Computed properties of YAl2InN4 (I-4m2)

This crystal was derived from YSc2InN4 (I-4m2; itself made from YSc3N4 by substitution) by replacing Sc by Al.

Structure relaxed by PBEsol in our DFT code. Also run on that structure: the hybrid HSE03 (our DFT code) and r2SCAN+SOC (our DFT code).

Computing times, on virtual CPUs of a shared Intel Xeon (Granite Rapids) server
Method | k-points | One run
PBEsol (our DFT code) | 11×11×11 | 81 s on 1 CPU
r2SCAN+SOC (our DFT code) | 11×11×11 | 7.5 min on 1 CPU
HSE03 (our DFT code) | 6×6×6 | 2.9 min on 2 CPUs
One run is the wall time to compute the 8-atom cell from scratch, at fixed geometry with those k-points, plus any analysis of its bands, orbitals and charges, which differs between methods.

A machine-learned potential finds that this structure, once disturbed, distorts and gains at least 225 meV per atom.

Property | Method and value
Band gap (eV) | PBEsol gives 1.12, HSE03 gives 2.10, r2SCAN+SOC gives 1.64
Formation energy (eV/atom) | PBEsol gives −0.879
Volume per atom (Å³) | PBEsol gives 11.13
Harmonic-mean electron mass (m_e) | PBEsol gives 0.163
Harmonic-mean hole mass (m_e) | PBEsol gives 0.36
Highest TO phonon at Γ (cm⁻¹) | PBEsol gives 667

In PBEsol the gap is direct; the valence edge is mainly N p; the conduction edge is mainly N s and In s. Local-orbital PBEsol in the program SIESTA disagrees on the formation energy, giving −1.120 eV/atom.

At 0 K, PBEsol finds it unstable, with imaginary vibration at the zone centre (down to 266i cm⁻¹).

data_YAl2InN4
_symmetry_space_group_name_H-M 'I-4m2'
_symmetry_Int_Tables_number 119
_cell_length_a 4.559
_cell_length_b 4.559
_cell_length_c 8.569
_cell_angle_alpha 90
_cell_angle_beta 90
_cell_angle_gamma 90
loop_
_atom_site_label
_atom_site_fract_x
_atom_site_fract_y
_atom_site_fract_z
N1 0.5 0 0.022
N2 0 0 0.2733
Al1 0.5 0 0.25
Al2 0 0 0.5
Y1 0 0 0
In1 0 0.5 0.25